Relaxed structures: Ti6C5N

The amount of Hf in Ti6C5N was varied, by putting it in place of one Ti atom (site 3 of 3) in cells of 48 and 12 atoms. In each cell the atoms and the lattice relaxed.

Ti6C5N (P-3m1), relaxed in PBE (GPAW):
{"group": "P-3m1", "cell": {"a": 3.059, "c": 14.965}, "sites": [["C", "1b", 0, 0, 0.5], ["C", "2d", "1/3", "2/3", 0.1642], ["C", "2d", "1/3", "2/3", 0.6676], ["N", "1a", 0, 0, 0], ["Ti", "2c", 0, 0, 0.2506], ["Ti", "2d", "1/3", "2/3", 0.4168], ["Ti", "2d", "1/3", "2/3", 0.9155]]}

Ti6C5N (P-3m1), relaxed in rSCAN (VASP):
{"group": "P-3m1", "cell": {"a": 3.05, "c": 14.92}, "sites": [["C", "1b", 0, 0, 0.5], ["C", "2d", "1/3", "2/3", 0.1641], ["C", "2d", "1/3", "2/3", 0.6676], ["N", "1a", 0, 0, 0], ["Ti", "2c", 0, 0, 0.251], ["Ti", "2d", "1/3", "2/3", 0.417], ["Ti", "2d", "1/3", "2/3", 0.9153]]}

Hf substituting for Ti (site 3 of 3) in Ti6C5N (P-3m1), 4.17% Hf, relaxed in r2SCAN (VASP):
{"group": "P3m1", "cell": {"a": 6.13, "c": 14.996}, "sites": [["C", "1a", 0, 0, 0.1627], ["C", "1a", 0, 0, 0.6688], ["C", "1b", "1/3", "2/3", 0.5007], ["C", "1c", "2/3", "1/3", 0.3315], ["C", "1c", "2/3", "1/3", 0.8365], ["C", "3d", 0.0007, 0.5004, 0.6691], ["C", "3d", 0.1666, 0.3333, 0.8366], ["C", "3d", 0.1697, 0.3395, 0.3298], ["C", "3d", 0.3401, 0.17, 0.5025], ["C", "3d", 0.5003, 0.0006, 0.1625], ["Hf", "1a", 0, 0, 0.4168], ["N", "1b", "1/3", "2/3", 0.9996], ["N", "3d", 0.3333, 0.1667, 0.9996], ["Ti", "1a", 0, 0, 0.9154], ["Ti", "1b", "1/3", "2/3", 0.249], ["Ti", "1b", "1/3", "2/3", 0.7502], ["Ti", "1c", "2/3", "1/3", 0.0836], ["Ti", "1c", "2/3", "1/3", 0.5848], ["Ti", "3d", 0, 0.5, 0.9154], ["Ti", "3d", 0.1666, 0.3333, 0.0837], ["Ti", "3d", 0.1675, 0.3349, 0.5849], ["Ti", "3d", 0.3333, 0.1666, 0.7501], ["Ti", "3d", 0.3349, 0.1675, 0.249], ["Ti", "3d", 0.5001, 0.0001, 0.417]]}

Hf substituting for Ti (site 3 of 3) in Ti6C5N (P-3m1), 4.17% Hf, relaxed in PBEsol (VASP):
{"group": "P3m1", "cell": {"a": 6.078, "c": 14.867}, "sites": [["C", "1a", 0, 0, 0.1631], ["C", "1a", 0, 0, 0.6687], ["C", "1b", "1/3", "2/3", 0.5007], ["C", "1c", "2/3", "1/3", 0.3317], ["C", "1c", "2/3", "1/3", 0.8361], ["C", "3d", 0.0007, 0.5003, 0.669], ["C", "3d", 0.1666, 0.3333, 0.8362], ["C", "3d", 0.17, 0.3401, 0.3297], ["C", "3d", 0.3406, 0.1703, 0.5027], ["C", "3d", 0.5003, 0.0006, 0.1629], ["Hf", "1a", 0, 0, 0.4167], ["N", "1b", "1/3", "2/3", 0.9996], ["N", "3d", 0.3333, 0.1667, 0.9995], ["Ti", "1a", 0, 0, 0.9159], ["Ti", "1b", "1/3", "2/3", 0.2483], ["Ti", "1b", "1/3", "2/3", 0.7506], ["Ti", "1c", "2/3", "1/3", 0.0831], ["Ti", "1c", "2/3", "1/3", 0.5853], ["Ti", "3d", 0, 0.5, 0.9159], ["Ti", "3d", 0.1666, 0.3332, 0.0832], ["Ti", "3d", 0.1674, 0.3349, 0.585], ["Ti", "3d", 0.3332, 0.1666, 0.7505], ["Ti", "3d", 0.3349, 0.1674, 0.2486], ["Ti", "3d", 0.5, 0.0001, 0.4168]]}

Hf substituting for Ti (site 3 of 3) in Ti6C5N (P-3m1), 16.7% Hf, relaxed in r2SCAN (VASP):
12
Lattice="3.0952 0 0 -1.5476 2.6806 0 0 0 15.1219" pbc="T T T"
Ti 1.548 0.894 1.233
C 0 1.787 2.41
Ti 0 0 3.701
C 1.548 0.894 4.914
Hf 0 1.787 6.305
C 0 0 7.674
Ti 1.548 0.894 8.908
C 0 1.787 10.166
Ti 0 0 11.374
C 1.548 0.894 12.667
Ti 0 1.787 13.842
N 0 0 15.099

Hf substituting for Ti (site 3 of 3) in Ti6C5N (P-3m1), 16.7% Hf, relaxed in PBEsol (VASP):
12
Lattice="3.0705 0 0 -1.5352 2.6591 0 0 0 14.9954" pbc="T T T"
Ti 1.535 0.886 1.212
C 0 1.773 2.391
Ti 0 0 3.659
C 1.535 0.886 4.864
Hf 0 1.773 6.251
C 0 0 7.62
Ti 1.535 0.886 8.842
C 0 1.773 10.083
Ti 0 0 11.288
C 1.535 0.886 12.556
Ti 0 1.773 13.733
N 0 0 14.971

Hf substituting for Ti (site 3 of 3) in Ti6C5N (P-3m1), 16.7% Hf, relaxed in PBE (GPAW):
12
Lattice="3.1029 0 0 -1.5514 2.6872 0 0 0 15.154" pbc="T T T"
Ti 1.551 0.896 1.23
C 0 1.791 2.414
Ti 0 0 3.7
C 1.551 0.896 4.914
Hf 0 1.791 6.317
C 0 0 7.703
Ti 1.551 0.896 8.935
C 0 1.791 10.191
Ti 0 0 11.405
C 1.551 0.896 12.691
Ti 0 1.791 13.873
N 0 0 15.129

Hf substituting for Ti (site 3 of 3) in Ti6C5N (P-3m1), 16.7% Hf, relaxed in rSCAN (VASP):
12
Lattice="3.09 0 0 -1.545 2.676 0 0 0 15.0957" pbc="T T T"
Ti 1.545 0.892 1.229
C 0 1.784 2.406
Ti 0 0 3.696
C 1.545 0.892 4.904
Hf 0 1.784 6.295
C 0 0 7.662
Ti 1.545 0.892 8.893
C 0 1.784 10.148
Ti 0 0 11.355
C 1.545 0.892 12.644
Ti 0 1.784 13.818
N 0 0 15.073
